Relaxed structures: InGaMgO4

One point defect at a time was put into InGaMgO4: Mg-on-Ga antisite; In-on-Ga antisite; H interstitial. The perfect cell has 28 atoms. Its lattice was held, and the atoms relaxed.

InGaMgO4 (R3m), relaxed in r2SCAN (VASP):
{"group": "R3m", "cell": {"a": 3.343, "c": 25.278}, "sites": [["Ga", "3a", 0, 0, 0.2122], ["In", "3a", 0, 0, 0.9983], ["Mg", "3a", 0, 0, 0.7845], ["O", "3a", 0, 0, 0.1348], ["O", "3a", 0, 0, 0.2885], ["O", "3a", 0, 0, 0.7059], ["O", "3a", 0, 0, 0.8758]]}

A neutral Mg-on-Ga antisite in InGaMgO4 (R3m), 28-atom cell, spin-polarized, relaxed in r2SCAN (VASP):
{"group": "R3m", "cell": {"a": 6.685, "c": 25.278}, "sites": [["Ga", "9b", 0.1679, 0.3357, 0.1216], ["In", "3a", 0, 0, 0.0031], ["In", "9b", 0.0007, 0.5003, 0.0002], ["Mg", "3a", 0, 0, 0.2154], ["Mg", "3a", 0, 0, 0.7813], ["Mg", "9b", 0.0072, 0.5036, 0.2147], ["O", "3a", 0, 0, 0.1242], ["O", "3a", 0, 0, 0.2939], ["O", "3a", 0, 0, 0.7052], ["O", "3a", 0, 0, 0.8733], ["O", "9b", 0.0009, 0.5005, 0.1269], ["O", "9b", 0.0024, 0.5012, 0.8664], ["O", "9b", 0.1681, 0.3361, 0.045], ["O", "9b", 0.1699, 0.3398, 0.6264]]}

A neutral Mg-on-Ga antisite in InGaMgO4 (R3m), 28-atom cell, spin-polarized, relaxed in PBEsol (VASP):
{"group": "R3m", "cell": {"a": 6.691, "c": 25.303}, "sites": [["Ga", "9b", 0.168, 0.3359, 0.1212], ["In", "3a", 0, 0, 0.0018], ["In", "9b", 0.1669, 0.3338, 0.3348], ["Mg", "3a", 0, 0, 0.2155], ["Mg", "3a", 0, 0, 0.7861], ["Mg", "9b", 0.001, 0.5005, 0.2152], ["O", "3a", 0, 0, 0.1243], ["O", "3a", 0, 0, 0.2945], ["O", "3a", 0, 0, 0.7078], ["O", "3a", 0, 0, 0.8693], ["O", "9b", 0.0009, 0.5004, 0.866], ["O", "9b", 0.0069, 0.5035, 0.1246], ["O", "9b", 0.1667, 0.3334, 0.0445], ["O", "9b", 0.1679, 0.3358, 0.6273]]}

A neutral In-on-Ga antisite in InGaMgO4 (R3m), 28-atom cell, relaxed in r2SCAN (VASP):
{"group": "R3m", "cell": {"a": 6.685, "c": 25.278}, "sites": [["Ga", "9b", 0.0006, 0.5003, 0.7878], ["In", "3a", 0, 0, 0.0009], ["In", "3a", 0, 0, 0.7871], ["In", "9b", 0.0022, 0.5011, 0.0001], ["Mg", "3a", 0, 0, 0.2156], ["Mg", "9b", 0.0033, 0.5017, 0.2163], ["O", "3a", 0, 0, 0.1242], ["O", "3a", 0, 0, 0.2937], ["O", "3a", 0, 0, 0.7062], ["O", "3a", 0, 0, 0.8702], ["O", "9b", 0.0013, 0.5007, 0.7111], ["O", "9b", 0.0031, 0.5015, 0.8661], ["O", "9b", 0.0213, 0.5107, 0.1254], ["O", "9b", 0.1669, 0.3338, 0.6273]]}

A neutral H interstitial in InGaMgO4 (R3m), 28-atom cell, relaxed in r2SCAN (VASP):
29
Lattice="3.3427 5.7897 0 3.3427 -5.7897 0 0 -3.8598 -8.426" pbc="T T T"
In 1.718 -6.728 -8.394
In 0.107 -3.798 -8.338
In 3.355 -3.79 -8.258
In 1.738 -0.989 -8.258
O 3.4 -5.757 -7.273
O 5.077 -2.898 -7.299
O 3.372 0.056 -7.299
O 1.709 -2.873 -7.208
Ga 3.402 -5.756 -5.356
Ga 5.069 -2.881 -5.353
Ga 3.382 0.04 -5.353
O 3.39 -3.831 -5.263
Ga 1.716 -2.869 -5.281
O 1.72 -0.939 -5.263
O 5.063 -0.937 -5.284
O 3.395 1.96 -5.257
O 3.399 -5.757 -3.382
O 5.064 -2.871 -3.401
O 3.388 0.031 -3.401
O 1.721 -2.866 -3.341
Mg 5.082 -0.925 -3.147
Mg 3.402 -3.841 -2.963
Mg 1.717 -0.923 -2.963
Mg 3.38 1.952 -2.934
H 3.907 -1.604 -1.469
O 4.72 -1.134 -1.168
O 3.414 -3.814 -0.973
O 1.746 -0.927 -0.973
O 3.371 1.946 -0.947

A neutral H interstitial in InGaMgO4 (R3m), 28-atom cell, relaxed in PBEsol (VASP):
29
Lattice="3.3453 5.7942 0 3.3453 -5.7942 0 0 -3.8628 -8.4344" pbc="T T T"
In 1.721 -6.732 -8.396
In 0.117 -3.795 -8.333
In 3.363 -3.793 -8.265
In 1.742 -0.986 -8.265
O 3.403 -5.761 -7.28
O 5.086 -2.901 -7.31
O 3.376 0.061 -7.31
O 1.718 -2.871 -7.215
Ga 3.404 -5.761 -5.363
Ga 5.075 -2.884 -5.361
Ga 3.385 0.043 -5.361
O 3.394 -3.833 -5.273
Ga 1.721 -2.869 -5.287
O 1.723 -0.938 -5.273
O 5.065 -0.938 -5.297
O 3.402 1.964 -5.27
O 3.401 -5.762 -3.391
O 5.071 -2.875 -3.411
O 3.391 0.035 -3.411
O 1.725 -2.867 -3.347
Mg 5.085 -0.927 -3.146
Mg 3.407 -3.844 -2.966
Mg 1.72 -0.922 -2.966
Mg 3.386 1.955 -2.936
H 3.87 -1.629 -1.457
O 4.7 -1.149 -1.169
O 3.417 -3.817 -0.968
O 1.748 -0.926 -0.968
O 3.377 1.95 -0.942
